Computed properties of Sc4CoRu3C8 (I-42m)

This crystal was derived from ScFeC2 (P4/nmm) by replacing Fe by Ru, then replacing 25% of the Ru by Co in an ordered pattern.

Method
We optimised the atoms and lattice with plane-wave r2SCAN in our DFT code, keeping the symmetry. For comparison we relaxed it with the hybrid HSE06 (our DFT code), PBEsol (our DFT code) and the machine-learned potential SevenNet-0.

Computing times, on virtual CPUs of a shared AMD EPYC server
Method | k-points | One run
r2SCAN (our DFT code) | 7×7×7 | 1.8 min on 1 CPU
r2SCAN (VASP) | 7×7×7 | not given
PBEsol (our DFT code) | 7×7×7 | 77 s on 1 CPU
TASK (VASP) | 7×7×7 | not given
r2SCAN+rVV10 (our DFT code) | 7×7×7 | 2.3 min on 2 CPUs
HISS (our DFT code) | 7×7×7 | 95 s on 12 CPUs
HSE06 (our DFT code) | 7×7×7 | 92 s on 12 CPUs
SevenNet-0 | n/a | under 1 s on 1 CPU
One run is the wall time to compute the 16-atom cell from scratch, at fixed geometry with those k-points, plus any analysis of its bands, orbitals and charges, which differs between methods.

The properties listed below are for a state with no moment on Co. The formation energy's elemental references include diamond-cubic C. HSE06 tends to make a metal's bands too wide and its moments too large, so a GGA is often nearer to measurement. The density of states is a broadened average over interpolated bands, and can be 20% or more from the value at the Fermi level itself.

Structure
The crystal is tetragonal, I-42m (No. 121), with a = 4.943 Å, c = 14.702 Å. Its sites are C 8i (0.244, 0.244, 0.1761), 8i (0.233, 0.233, 0.0807); Sc 8i (0.249, 0.249, 0.3234); Co 2a (0, 0, 0); Ru 2b (0, 0, 1/2), 4c (0, 1/2, 0).

Properties
Method | Formation energy (eV/atom) | Volume per atom (Å³) | Density of states within 0.4 eV of E_F (states/eV per atom)
r2SCAN | −0.258 | 11.22 | 0.42
HSE06 | −0.170 | 11.10 | 0.33
PBEsol | −0.198 | 11.05 | 0.43
SevenNet-0 | −0.274 | 11.30 | n/a

It has no band gap in r2SCAN. It has none in HISS or HSE06 either.

Stability
At 0 K, PBEsol finds no imaginary vibration at the zone centre, though SevenNet-0 finds it unstable, with imaginary vibration at the zone centre (down to 64i cm⁻¹).